Relaxed structures: Sc2InGaN4

The Ga and Sc atoms of Sc2InGaN4 were arranged in different patterns on the sites that they share. All patterns used one cell of 16 atoms with 6 of these sites, and the atoms and the lattice relaxed.

Sc2InGaN4 (P3m1), P3m1 order with 40% unlike pairs, relaxed in PBE (VASP):
{"group": "P3m1", "cell": {"a": 3.486, "c": 10.843}, "sites": [["Ga", "1a", 0, 0, 0.9972], ["In", "1a", 0, 0, 0.5014], ["N", "1a", 0, 0, 0.2974], ["N", "1a", 0, 0, 0.8173], ["N", "1b", "1/3", "2/3", 0.0461], ["N", "1b", "1/3", "2/3", 0.5708], ["Sc", "1b", "1/3", "2/3", 0.243], ["Sc", "1b", "1/3", "2/3", 0.7668]]}

Sc2InGaN4 (P3m1), P3m1 order with 30% unlike pairs, relaxed in PBE (VASP):
{"group": "P3m1", "cell": {"a": 3.48, "c": 21.758}, "sites": [["Ga", "1b", "1/3", "2/3", 0.5006], ["Ga", "1c", "2/3", "1/3", 0.1246], ["In", "1b", "1/3", "2/3", 0.2485], ["In", "1b", "1/3", "2/3", 0.7483], ["N", "1b", "1/3", "2/3", 0.0995], ["N", "1b", "1/3", "2/3", 0.3501], ["N", "1b", "1/3", "2/3", 0.5902], ["N", "1b", "1/3", "2/3", 0.8499], ["N", "1c", "2/3", "1/3", 0.2151], ["N", "1c", "2/3", "1/3", 0.4759], ["N", "1c", "2/3", "1/3", 0.7133], ["N", "1c", "2/3", "1/3", 0.973], ["Sc", "1b", "1/3", "2/3", 0.0014], ["Sc", "1c", "2/3", "1/3", 0.3778], ["Sc", "1c", "2/3", "1/3", 0.6158], ["Sc", "1c", "2/3", "1/3", 0.8762]]}

Sc2InGaN4 (P3m1), P3m1 order with 20% unlike pairs, relaxed in PBE (VASP):
{"group": "P3m1", "cell": {"a": 3.473, "c": 10.917}, "sites": [["Ga", "1c", "2/3", "1/3", 0.7526], ["In", "1b", "1/3", "2/3", 0.5052], ["N", "1b", "1/3", "2/3", 0.3028], ["N", "1b", "1/3", "2/3", 0.8032], ["N", "1c", "2/3", "1/3", 0.0561], ["N", "1c", "2/3", "1/3", 0.5724], ["Sc", "1b", "1/3", "2/3", 0.9986], ["Sc", "1c", "2/3", "1/3", 0.2491]]}

Sc2InGaN4 (P3m1), P3m1 order with 10% unlike pairs, relaxed in PBE (VASP):
{"group": "P3m1", "cell": {"a": 3.471, "c": 21.871}, "sites": [["Ga", "1b", "1/3", "2/3", 0.5053], ["Ga", "1c", "2/3", "1/3", 0.6203], ["In", "1b", "1/3", "2/3", 0.2535], ["In", "1b", "1/3", "2/3", 0.7444], ["N", "1b", "1/3", "2/3", 0.0924], ["N", "1b", "1/3", "2/3", 0.3543], ["N", "1b", "1/3", "2/3", 0.5958], ["N", "1b", "1/3", "2/3", 0.8452], ["N", "1c", "2/3", "1/3", 0.2181], ["N", "1c", "2/3", "1/3", 0.4798], ["N", "1c", "2/3", "1/3", 0.7103], ["N", "1c", "2/3", "1/3", 0.9685], ["Sc", "1b", "1/3", "2/3", 0.9964], ["Sc", "1c", "2/3", "1/3", 0.1213], ["Sc", "1c", "2/3", "1/3", 0.3823], ["Sc", "1c", "2/3", "1/3", 0.8723]]}
